Relaxed structures: Hf6GaBi2

In Hf6GaBi2, a fraction x of the Hf atoms was replaced by Zr. Every composition used one cell of 9 atoms with 6 of these sites, and the atoms and the lattice relaxed.

Hf6GaBi2 (P-62m), relaxed in PBEsol (our DFT code):
{"group": "P-62m", "cell": {"a": 7.568, "c": 3.887}, "sites": [["Bi", "2d", "1/3", "2/3", 0.5], ["Ga", "1a", 0, 0, 0], ["Hf", "3f", 0, 0.6096, 0], ["Hf", "3g", 0, 0.2392, 0.5]]}

Hf6GaBi2 (P-62m), relaxed in MS1 (VASP):
{"group": "P-62m", "cell": {"a": 7.581, "c": 3.901}, "sites": [["Bi", "2d", "1/3", "2/3", 0.5], ["Ga", "1a", 0, 0, 0], ["Hf", "3f", 0, 0.6098, 0], ["Hf", "3g", 0, 0.2386, 0.5]]}

Hf6GaBi2 (P-62m), relaxed in HSE12s (our DFT code):
{"group": "P-62m", "cell": {"a": 7.588, "c": 3.987}, "sites": [["Bi", "2d", "1/3", "2/3", 0.5], ["Ga", "1a", 0, 0, 0], ["Hf", "3f", 0, 0.6081, 0], ["Hf", "3g", 0, 0.2367, 0.5]]}

Hf6GaBi2 (P-62m), relaxed in HSE06 (our DFT code):
{"group": "P-62m", "cell": {"a": 7.581, "c": 3.986}, "sites": [["Bi", "2d", "1/3", "2/3", 0.5], ["Ga", "1a", 0, 0, 0], ["Hf", "3f", 0, 0.6089, 0], ["Hf", "3g", 0, 0.2363, 0.5]]}

Hf4Zr2GaBi2 (Amm2), relaxed in r2SCAN (our DFT code):
{"group": "Amm2", "cell": {"a": 3.977, "b": 13.176, "c": 7.631}, "sites": [["Bi", "4e", 0.5, 0.166, 0.4996], ["Ga", "2a", 0, 0, 0.0002], ["Hf", "2a", 0, 0, 0.6101], ["Hf", "2b", 0.5, 0, 0.2356], ["Hf", "4e", 0.5, 0.1179, 0.8805], ["Zr", "4d", 0, 0.1971, 0.197]]}

Hf4Zr2GaBi2 (Amm2), relaxed in PBEsol (our DFT code):
{"group": "Amm2", "cell": {"a": 3.903, "b": 13.126, "c": 7.598}, "sites": [["Bi", "4e", 0.5, 0.1663, 0.4995], ["Ga", "2a", 0, 0, 0.0005], ["Hf", "2a", 0, 0, 0.6095], ["Hf", "2b", 0.5, 0, 0.238], ["Hf", "4e", 0.5, 0.1189, 0.8794], ["Zr", "4d", 0, 0.1971, 0.1971]]}

Hf4Zr2GaBi2 (Amm2), relaxed in HSE12s (our DFT code):
{"group": "Amm2", "cell": {"a": 3.996, "b": 13.157, "c": 7.612}, "sites": [["Bi", "4e", 0.5, 0.1664, 0.4994], ["Ga", "2a", 0, 0, 0.0005], ["Hf", "2a", 0, 0, 0.6079], ["Hf", "2b", 0.5, 0, 0.236], ["Hf", "4e", 0.5, 0.118, 0.8807], ["Zr", "4d", 0, 0.1978, 0.1976]]}

Hf3Zr3GaBi2 (P-62m), relaxed in PBEsol (our DFT code):
{"group": "P-62m", "cell": {"a": 7.597, "c": 3.912}, "sites": [["Bi", "2d", "1/3", "2/3", 0.5], ["Ga", "1a", 0, 0, 0], ["Hf", "3g", 0, 0.2381, 0.5], ["Zr", "3f", 0, 0.6057, 0]]}

Hf3Zr3GaBi2 (P-62m), relaxed in MS1 (VASP):
{"group": "P-62m", "cell": {"a": 7.615, "c": 3.952}, "sites": [["Bi", "2d", "1/3", "2/3", 0.5], ["Ga", "1a", 0, 0, 0], ["Hf", "3g", 0, 0.2368, 0.5], ["Zr", "3f", 0, 0.6054, 0]]}

Hf3Zr3GaBi2 (P-62m), relaxed in HSE12s (our DFT code):
{"group": "P-62m", "cell": {"a": 7.612, "c": 4.001}, "sites": [["Bi", "2d", "1/3", "2/3", 0.5], ["Ga", "1a", 0, 0, 0], ["Hf", "3g", 0, 0.2362, 0.5], ["Zr", "3f", 0, 0.6045, 0]]}

Hf3Zr3GaBi2 (P-62m), relaxed in HSE06 (our DFT code):
{"group": "P-62m", "cell": {"a": 7.607, "c": 4.001}, "sites": [["Bi", "2d", "1/3", "2/3", 0.5], ["Ga", "1a", 0, 0, 0], ["Hf", "3g", 0, 0.2358, 0.5], ["Zr", "3f", 0, 0.605, 0]]}

HfZr5GaBi2 (Amm2), relaxed in PBEsol (our DFT code):
{"group": "Amm2", "cell": {"a": 3.912, "b": 13.251, "c": 7.638}, "sites": [["Bi", "4e", 0.5, 0.1661, 0.5], ["Ga", "2a", 0, 0, 0.0004], ["Hf", "2b", 0.5, 0, 0.2393], ["Zr", "2a", 0, 0, 0.6048], ["Zr", "4d", 0, 0.1969, 0.197], ["Zr", "4e", 0.5, 0.1206, 0.8807]]}

HfZr5GaBi2 (Amm2), relaxed in MS1 (VASP):
{"group": "Amm2", "cell": {"a": 3.952, "b": 13.315, "c": 7.672}, "sites": [["Bi", "4e", 0.5, 0.1657, 0.4999], ["Ga", "2a", 0, 0, 0.0004], ["Hf", "2b", 0.5, 0, 0.2385], ["Zr", "2a", 0, 0, 0.6035], ["Zr", "4d", 0, 0.1972, 0.1977], ["Zr", "4e", 0.5, 0.1205, 0.8813]]}

HfZr5GaBi2 (Amm2), relaxed in HSE12s (our DFT code):
{"group": "Amm2", "cell": {"a": 4.001, "b": 13.254, "c": 7.646}, "sites": [["Bi", "4e", 0.5, 0.1661, 0.5002], ["Ga", "2a", 0, 0, 0.9997], ["Hf", "2b", 0.5, 0, 0.2369], ["Zr", "2a", 0, 0, 0.6043], ["Zr", "4d", 0, 0.1975, 0.1975], ["Zr", "4e", 0.5, 0.1194, 0.8819]]}

Zr6GaBi2 (P-62m), relaxed in PBEsol (our DFT code):
{"group": "P-62m", "cell": {"a": 7.666, "c": 3.912}, "sites": [["Bi", "2d", "1/3", "2/3", 0.5], ["Ga", "1a", 0, 0, 0], ["Zr", "3f", 0, 0.6056, 0], ["Zr", "3g", 0, 0.2412, 0.5]]}

Zr6GaBi2 (P-62m), relaxed in MS1 (VASP):
{"group": "P-62m", "cell": {"a": 7.713, "c": 3.953}, "sites": [["Bi", "2d", "1/3", "2/3", 0.5], ["Ga", "1a", 0, 0, 0], ["Zr", "3f", 0, 0.6045, 0], ["Zr", "3g", 0, 0.241, 0.5]]}

Zr6GaBi2 (P-62m), relaxed in HSE12s (our DFT code):
{"group": "P-62m", "cell": {"a": 7.667, "c": 4.001}, "sites": [["Bi", "2d", "1/3", "2/3", 0.5], ["Ga", "1a", 0, 0, 0], ["Zr", "3f", 0, 0.6049, 0], ["Zr", "3g", 0, 0.2385, 0.5]]}
